Ta3Nb3Al4 (Amm2)

This crystal was modelled from Ta3Nb3Ga4 (Amm2; itself made from Nb3Ga2 by substitution) by replacing Ga by Al.

We optimised the atoms and lattice with plane-wave r2SCAN in VASP, keeping the symmetry. For comparison we relaxed it with PBE (GPAW) and the machine-learned potential MACE-MPA-0.

Computing times, on virtual CPUs of a shared server
Method | k-points | One run
r2SCAN (VASP) | 9×4×4 | not given
PBE (GPAW) | 9×4×4 | 2.6 min on 4 CPUs
MACE-MPA-0 | n/a | under 1 s on 1 CPU
One run is the wall time to compute the 10-atom cell from scratch, at fixed geometry with those k-points, plus any analysis of its bands, orbitals and charges, which differs between methods.

The density of states is a broadened average over interpolated bands, and can be 20% or more from the value at the Fermi level itself.

Formation energy (eV/atom): r2SCAN gives −0.292, PBE gives −0.229, MACE-MPA-0 gives −0.212
Volume per atom (Å³): r2SCAN gives 16.94, PBE gives 17.15, MACE-MPA-0 gives 17.10
Bulk modulus (GPa): MACE-MPA-0 gives 204
Density of states at E_F (states/eV per atom): r2SCAN gives 0.33, PBE gives 0.37

It has no band gap in r2SCAN, and the states at the Fermi level are mainly Nb d and Ta d.

At 0 K, MACE-MPA-0 finds it unstable, with imaginary vibration in a supercell of 40 atoms (down to 42i cm⁻¹).

{"space_group": "Amm2 (No. 38)", "abc_angstrom": [3.487, 9.864, 9.849], "angles": [90, 90, 90], "sites": [["Al", "4d", 0, 0.1256, 0.0009], ["Al", "2a", 0, 0, 0.6249], ["Al", "2a", 0, 0, 0.3731], ["Nb", "4d", 0, 0.2511, 0.2505], ["Nb", "2b", 0.5, 0, 0.174], ["Ta", "4e", 0.5, 0.174, 0.4998], ["Ta", "2b", 0.5, 0, 0.8256]]}